Relaxed structures: ScInS2

The crystal structure of ScInS2 was changed from R3m to R-3m or P63/mmc. The composition was held, and the atoms and the lattice relaxed within each structure's symmetry.

ScInS2 (R3m), relaxed in rev-vdW-DF2 (VASP):
{"group": "R3m", "cell": {"a": 3.711, "c": 22.502}, "sites": [["In", "3a", 0, 0, 0.8317], ["S", "3a", 0, 0, 0.3977], ["S", "3a", 0, 0, 0.6023], ["Sc", "3a", 0, 0, 0]]}

ScInS2 (R3m), relaxed in TM (VASP):
{"group": "R3m", "cell": {"a": 3.677, "c": 22.525}, "sites": [["In", "3a", 0, 0, 0.8319], ["S", "3a", 0, 0, 0.3985], ["S", "3a", 0, 0, 0.6013], ["Sc", "3a", 0, 0, 0]]}

ScInS2 (R3m), relaxed in HSE03 (VASP):
{"group": "R3m", "cell": {"a": 3.735, "c": 22.619}, "sites": [["In", "3a", 0, 0, 0.8308], ["S", "3a", 0, 0, 0.3974], ["S", "3a", 0, 0, 0.6035], ["Sc", "3a", 0, 0, 0]]}

ScInS2 (R-3m), relaxed in TM (VASP):
{"group": "R-3m", "cell": {"a": 3.702, "c": 22.286}, "sites": [["In", "3b", 0, 0, 0.5], ["S", "6c", 0, 0, 0.268], ["Sc", "3a", 0, 0, 0]]}

ScInS2 (P63/mmc), relaxed in rev-vdW-DF2 (VASP):
{"group": "P6_3/mmc", "cell": {"a": 3.718, "c": 14.852}, "sites": [["In", "2c", "1/3", "2/3", 0.25], ["S", "4f", "1/3", "2/3", 0.5973], ["Sc", "2a", 0, 0, 0]]}

ScInS2 (P63/mmc), relaxed in TM (VASP):
{"group": "P6_3/mmc", "cell": {"a": 3.685, "c": 14.877}, "sites": [["In", "2c", "1/3", "2/3", 0.25], ["S", "4f", "1/3", "2/3", 0.5985], ["Sc", "2a", 0, 0, 0]]}

ScInS2 (P63/mmc), relaxed in HSE03 (VASP):
{"group": "P6_3/mmc", "cell": {"a": 3.74, "c": 14.941}, "sites": [["In", "2c", "1/3", "2/3", 0.25], ["S", "4f", "1/3", "2/3", 0.5961], ["Sc", "2a", 0, 0, 0]]}
